Relaxed structures: WSTe

Biaxial strain was applied to WSTe in the (0001) plane. Positive strain is tensile. Indices refer to the conventional cell of the ordered crystal (P-3m1). The atoms and the rest of the lattice relaxed, so that the only stress is the imposed one.

WSTe (P-3m1), -0.75% biaxial strain in the (0001) plane, relaxed in PBE+D3(BJ) (VASP):
{"group": "P-3m1", "cell": {"a": 3.296, "c": 13.016}, "sites": [["S", "2d", "1/3", "2/3", 0.6113], ["Te", "2d", "1/3", "2/3", 0.8748], ["W", "2d", "1/3", "2/3", 0.2737]]}

WSTe (P-3m1), -1.5% biaxial strain in the (0001) plane, relaxed in PBE+D3(BJ) (VASP):
{"group": "P-3m1", "cell": {"a": 3.271, "c": 13.054}, "sites": [["S", "2d", "1/3", "2/3", 0.6109], ["Te", "2d", "1/3", "2/3", 0.8751], ["W", "2d", "1/3", "2/3", 0.2737]]}

WSTe (P-3m1), -2.25% biaxial strain in the (0001) plane, relaxed in PBE+D3(BJ) (VASP):
{"group": "P-3m1", "cell": {"a": 3.246, "c": 13.096}, "sites": [["S", "2d", "1/3", "2/3", 0.6106], ["Te", "2d", "1/3", "2/3", 0.8756], ["W", "2d", "1/3", "2/3", 0.2736]]}

WSTe (P-3m1), -2.25% biaxial strain in the (0001) plane, other dimensions held, relaxed in PBE+D3(BJ) (VASP):
{"group": "P-3m1", "cell": {"a": 3.246, "c": 12.979}, "sites": [["S", "2d", "1/3", "2/3", 0.6095], ["Te", "2d", "1/3", "2/3", 0.8764], ["W", "2d", "1/3", "2/3", 0.2739]]}
